Relaxed structures: KAcSeTe

In KAcSeTe, one Se atom in 7 was replaced by Cl, I or Bi. All runs used one cell of 28 atoms, in which the atoms and the lattice relaxed.

KAcSeTe (R3m), relaxed in r2SCAN (VASP):
{"group": "R3m", "cell": {"a": 4.704, "c": 23.836}, "sites": [["Ac", "3a", 0, 0, 0.4911], ["K", "3a", 0, 0, 0.0003], ["Se", "3a", 0, 0, 0.7576], ["Te", "3a", 0, 0, 0.239]]}

KAcSeTe (R3m), relaxed in PBEsol (VASP):
{"group": "R3m", "cell": {"a": 4.643, "c": 23.58}, "sites": [["Ac", "3a", 0, 0, 0.4909], ["K", "3a", 0, 0, 0.0003], ["Se", "3a", 0, 0, 0.7578], ["Te", "3a", 0, 0, 0.239]]}

KAcSeTe (R3m), relaxed in SOGGA11 (VASP):
{"group": "R3m", "cell": {"a": 4.744, "c": 24.863}, "sites": [["Ac", "3a", 0, 0, 0.5077], ["K", "3a", 0, 0, 0.0056], ["Se", "3a", 0, 0, 0.2344], ["Te", "3a", 0, 0, 0.7642]]}

Cl substituting for Se in KAcSeTe (R3m), 1 in 7, spin-polarized, relaxed in r2SCAN (VASP):
{"group": "R3", "cell": {"a": 12.404, "c": 23.749}, "sites": [["Ac", "3a", 0, 0, 0.2243], ["Ac", "9b", 0.0499, 0.803, 0.8875], ["Ac", "9b", 0.1425, 0.4288, 0.2235], ["Cl", "3a", 0, 0, 0.9562], ["K", "3a", 0, 0, 0.7134], ["K", "9b", 0.0482, 0.8106, 0.3805], ["K", "9b", 0.1388, 0.4226, 0.7144], ["Se", "9b", 0.0481, 0.8079, 0.6245], ["Se", "9b", 0.1422, 0.426, 0.9583], ["Te", "3a", 0, 0, 0.4752], ["Te", "9b", 0.049, 0.8123, 0.1402], ["Te", "9b", 0.145, 0.4307, 0.476]]}

Cl substituting for Se in KAcSeTe (R3m), 1 in 7, spin-polarized, relaxed in PBEsol (VASP):
{"group": "R3", "cell": {"a": 12.232, "c": 23.512}, "sites": [["Ac", "3a", 0, 0, 0.6324], ["Ac", "9b", 0.0472, 0.2378, 0.3003], ["Ac", "9b", 0.1371, 0.7166, 0.6362], ["Cl", "3a", 0, 0, 0.9024], ["K", "3a", 0, 0, 0.1437], ["K", "9b", 0.0495, 0.2441, 0.8092], ["K", "9b", 0.1437, 0.7146, 0.1432], ["Se", "9b", 0.0496, 0.2408, 0.5654], ["Se", "9b", 0.1412, 0.715, 0.8994], ["Te", "3a", 0, 0, 0.382], ["Te", "9b", 0.0478, 0.2363, 0.048], ["Te", "9b", 0.1458, 0.7155, 0.3834]]}

I substituting for Se in KAcSeTe (R3m), 1 in 7, spin-polarized, relaxed in r2SCAN (VASP):
{"group": "R3", "cell": {"a": 12.477, "c": 23.868}, "sites": [["Ac", "3a", 0, 0, 0.2228], ["Ac", "9b", 0.0519, 0.7978, 0.8861], ["Ac", "9b", 0.1415, 0.4297, 0.2228], ["I", "3a", 0, 0, 0.9688], ["K", "3a", 0, 0, 0.7132], ["K", "9b", 0.0473, 0.8105, 0.3799], ["K", "9b", 0.1306, 0.4102, 0.7162], ["Se", "9b", 0.0454, 0.8078, 0.6234], ["Se", "9b", 0.1426, 0.4288, 0.9568], ["Te", "3a", 0, 0, 0.475], ["Te", "9b", 0.053, 0.8157, 0.139], ["Te", "9b", 0.1484, 0.4324, 0.4772]]}

I substituting for Se in KAcSeTe (R3m), 1 in 7, spin-polarized, relaxed in PBEsol (VASP):
{"group": "R3", "cell": {"a": 12.306, "c": 23.598}, "sites": [["Ac", "3a", 0, 0, 0.634], ["Ac", "9b", 0.0451, 0.2371, 0.3009], ["Ac", "9b", 0.1313, 0.7188, 0.6376], ["I", "3a", 0, 0, 0.8892], ["K", "3a", 0, 0, 0.144], ["K", "9b", 0.0542, 0.2563, 0.8076], ["K", "9b", 0.1436, 0.714, 0.1437], ["Se", "9b", 0.0471, 0.238, 0.5668], ["Se", "9b", 0.1411, 0.7121, 0.9005], ["Te", "3a", 0, 0, 0.3822], ["Te", "9b", 0.0493, 0.234, 0.0467], ["Te", "9b", 0.1497, 0.7201, 0.3849]]}

I substituting for Se in KAcSeTe (R3m), 1 in 7, spin-polarized, relaxed in SOGGA11 (VASP):
{"group": "R3", "cell": {"a": 12.558, "c": 25.097}, "sites": [["Ac", "3a", 0, 0, 0.2213], ["Ac", "9b", 0.0525, 0.7956, 0.8842], ["Ac", "9b", 0.1405, 0.43, 0.2213], ["I", "3a", 0, 0, 0.9595], ["K", "3a", 0, 0, 0.7195], ["K", "9b", 0.0472, 0.811, 0.3859], ["K", "9b", 0.1344, 0.4118, 0.7238], ["Se", "9b", 0.044, 0.8068, 0.6152], ["Se", "9b", 0.1431, 0.4289, 0.9488], ["Te", "3a", 0, 0, 0.4782], ["Te", "9b", 0.0557, 0.8171, 0.1424], ["Te", "9b", 0.1492, 0.4335, 0.4802]]}

Bi substituting for Se in KAcSeTe (R3m), 1 in 7, spin-polarized, relaxed in r2SCAN (VASP):
{"group": "R3", "cell": {"a": 12.576, "c": 23.79}, "sites": [["Ac", "3a", 0, 0, 0.6359], ["Ac", "9b", 0.0443, 0.2365, 0.3015], ["Ac", "9b", 0.134, 0.7177, 0.6342], ["Bi", "3a", 0, 0, 0.8908], ["K", "3a", 0, 0, 0.1432], ["K", "9b", 0.0541, 0.2567, 0.8086], ["K", "9b", 0.1428, 0.7136, 0.1437], ["Se", "9b", 0.0428, 0.2327, 0.5686], ["Se", "9b", 0.1433, 0.709, 0.9016], ["Te", "3a", 0, 0, 0.3826], ["Te", "9b", 0.0494, 0.2334, 0.046], ["Te", "9b", 0.1474, 0.7196, 0.3838]]}

Bi substituting for Se in KAcSeTe (R3m), 1 in 7, spin-polarized, relaxed in PBEsol (VASP):
{"group": "R3", "cell": {"a": 12.392, "c": 23.557}, "sites": [["Ac", "3a", 0, 0, 0.9358], ["Ac", "9b", 0.0506, 0.8021, 0.604], ["Ac", "9b", 0.1413, 0.43, 0.9366], ["Bi", "3a", 0, 0, 0.6821], ["K", "3a", 0, 0, 0.428], ["K", "9b", 0.0466, 0.8089, 0.0943], ["K", "9b", 0.1301, 0.41, 0.4299], ["Se", "9b", 0.0433, 0.8103, 0.3362], ["Se", "9b", 0.1429, 0.4334, 0.6693], ["Te", "3a", 0, 0, 0.1886], ["Te", "9b", 0.0512, 0.8129, 0.8544], ["Te", "9b", 0.149, 0.4329, 0.1918]]}

Bi substituting for Se in KAcSeTe (R3m), 1 in 7, spin-polarized, relaxed in SOGGA11 (VASP):
{"group": "R3", "cell": {"a": 12.687, "c": 24.818}, "sites": [["Ac", "3a", 0, 0, 0.636], ["Ac", "9b", 0.0425, 0.2365, 0.3017], ["Ac", "9b", 0.1303, 0.7176, 0.6359], ["Bi", "3a", 0, 0, 0.9028], ["K", "3a", 0, 0, 0.1364], ["K", "9b", 0.0531, 0.2478, 0.8073], ["K", "9b", 0.1437, 0.7147, 0.1362], ["Se", "9b", 0.0439, 0.2335, 0.5757], ["Se", "9b", 0.1424, 0.7081, 0.9086], ["Te", "3a", 0, 0, 0.3781], ["Te", "9b", 0.0473, 0.2326, 0.0426], ["Te", "9b", 0.1499, 0.723, 0.3795]]}
